Relaxed structures: FeCoB2

The Co and Fe atoms of FeCoB2 were arranged in different patterns on the sites that they share. All patterns used one cell of 16 atoms with 8 of these sites, and the atoms and the lattice relaxed.

FeCoB2 (started in Amm2), spin-polarized, relaxed in PBEsol:
{"group": "Pm", "cell": {"a": 2.81, "b": 3.002, "c": 3.88, "beta": 111.22}, "sites": [["B", "1a", 0.574, 0, 0.148], ["B", "1b", 0.4272, 0.5, 0.8543], ["Co", "1b", 0.1381, 0.5, 0.2764], ["Fe", "1a", 0.8607, 0, 0.7213]]}

FeCoB2 (P21/m), P21/m order with 60% unlike pairs, spin-polarized, relaxed in PBEsol:
{"group": "P2_1/m", "cell": {"a": 3.881, "b": 3.056, "c": 5.488, "beta": 110.67}, "sites": [["B", "2e", 0.1091, 0.75, 0.9634], ["B", "2e", 0.3879, 0.25, 0.5377], ["Co", "2e", 0.461, 0.25, 0.1815], ["Fe", "2e", 0.0429, 0.75, 0.32]]}

FeCoB2 (P21/m), P21/m order with 40% unlike pairs, spin-polarized, relaxed in PBEsol:
{"group": "P2_1/m", "cell": {"a": 3.882, "b": 3.07, "c": 5.452, "beta": 110.65}, "sites": [["B", "2e", 0.3517, 0.25, 0.2143], ["B", "2e", 0.3517, 0.25, 0.7118], ["Co", "2e", 0.2216, 0.75, 0.9286], ["Fe", "2e", 0.2213, 0.75, 0.4307]]}
